Relaxed structures: InGa2As2Sb

In InGa2As2Sb, one Sb atom in 4 was replaced by Se, Te or Bi. All runs used one cell of 24 atoms, in which the atoms and the lattice relaxed.

Se substituting for Sb in InGa2As2Sb (P3m1), 1 in 4, relaxed in LDA (VASP):
{"group": "P3m1", "cell": {"a": 8.348, "c": 10.215}, "sites": [["As", "1b", "1/3", "2/3", 0.5824], ["As", "1c", "2/3", "1/3", 0.9177], ["As", "3d", 0.1665, 0.3329, 0.9277], ["As", "3d", 0.3288, 0.1644, 0.5746], ["Ga", "1a", 0, 0, 0.9957], ["Ga", "1b", "1/3", "2/3", 0.3452], ["Ga", "3d", 0.3312, 0.1656, 0.338], ["Ga", "3d", 0.501, 0.0019, 0.9904], ["In", "1c", "2/3", "1/3", 0.6597], ["In", "3d", 0.166, 0.332, 0.6715], ["Sb", "3d", 0.0035, 0.5017, 0.2475], ["Se", "1a", 0, 0, 0.2503]]}

Te substituting for Sb in InGa2As2Sb (P3m1), 1 in 4, relaxed in LDA (VASP):
{"group": "P3m1", "cell": {"a": 8.403, "c": 10.264}, "sites": [["As", "1b", "1/3", "2/3", 0.5797], ["As", "1c", "2/3", "1/3", 0.9219], ["As", "3d", 0.1675, 0.335, 0.9252], ["As", "3d", 0.3315, 0.1658, 0.5787], ["Ga", "1a", 0, 0, 0.9805], ["Ga", "1b", "1/3", "2/3", 0.344], ["Ga", "3d", 0.3447, 0.1723, 0.3434], ["Ga", "3d", 0.5008, 0.0016, 0.9888], ["In", "1c", "2/3", "1/3", 0.6666], ["In", "3d", 0.167, 0.334, 0.6699], ["Sb", "3d", 0.004, 0.502, 0.2466], ["Te", "1a", 0, 0, 0.2493]]}

Bi substituting for Sb in InGa2As2Sb (P3m1), 1 in 4, relaxed in LDA (VASP):
{"group": "P3m1", "cell": {"a": 8.38, "c": 10.281}, "sites": [["As", "1b", "1/3", "2/3", 0.5749], ["As", "1c", "2/3", "1/3", 0.9241], ["As", "3d", 0.1673, 0.3346, 0.9212], ["As", "3d", 0.3345, 0.1672, 0.5781], ["Bi", "1a", 0, 0, 0.249], ["Ga", "1a", 0, 0, 0.9876], ["Ga", "1b", "1/3", "2/3", 0.3396], ["Ga", "3d", 0.3388, 0.1694, 0.3427], ["Ga", "3d", 0.5, 0.0001, 0.9935], ["In", "1c", "2/3", "1/3", 0.6698], ["In", "3d", 0.1672, 0.3344, 0.6663], ["Sb", "3d", 0.0001, 0.5001, 0.2498]]}
